Tetragonal InAgCu2Sn8 from first principles

This crystal was derived from AuCuSn4 (P4/mmm) by replacing 50% of the Au by Ni in an ordered pattern, then replacing Ni by In, then replacing Au by Ag.

The geometry is from r2SCAN (our DFT code, 500 eV cutoff) under symmetry constraints. Values from PBEsol (our DFT code) and the machine-learned potential MACE-MPA-0 follow a separate relaxation.

Computing times, on virtual CPUs of a shared AMD EPYC server
Method | k-points | One run
r2SCAN (our DFT code) | 6×6×6 | 2.3 min on 1 CPU
PBEsol (our DFT code) | 6×6×6 | 83 s on 1 CPU
TM (VASP) | 6×6×6 | not given
r2SCAN+rVV10 (our DFT code) | 6×6×6 | 93 s on 1 CPU
HSE12s (our DFT code) | 6×6×6 | 2.1 min on 16 CPUs
HSE06 (our DFT code) | 6×6×6 | 3.4 min on 16 CPUs
MACE-MPA-0 | n/a | under 1 s on 1 CPU
One run is the wall time to compute the 12-atom cell from scratch, at fixed geometry with those k-points, plus any analysis of its bands, orbitals and charges, which differs between methods.

The density of states is a broadened average over interpolated bands, and can be 20% or more from the value at the Fermi level itself.

Property | r2SCAN | PBEsol | MACE-MPA-0
Formation energy (eV/atom) | 0.134 | 0.032 | 0.056
Volume per atom (Å³) | 25.08 | 24.50 | 26.12
Bulk modulus (GPa) | n/a | n/a | 50
Density of states within 0.4 eV of E_F (states/eV per atom) | 0.40 | 0.43 | n/a
Highest phonon at Γ (cm⁻¹) | 150 | 154 | 126

It has no band gap in r2SCAN. It has none in HSE12s or HSE06 either.

At 0 K, r2SCAN finds no imaginary vibration at the zone centre, though PBEsol finds almost no stiffness against one strain. In r2SCAN it is unstable against its elements.

data_InAgCu2Sn8
_symmetry_space_group_name_H-M 'I4/mmm'
_symmetry_Int_Tables_number 139
_cell_length_a 6.536
_cell_length_b 6.536
_cell_length_c 14.094
_cell_angle_alpha 90
_cell_angle_beta 90
_cell_angle_gamma 90
loop_
_atom_site_label
_atom_site_fract_x
_atom_site_fract_y
_atom_site_fract_z
Cu1 0 0.5 0.25
Sn1 0.2437 0.2437 0.1377
In1 0 0 0.5
Ag1 0 0 0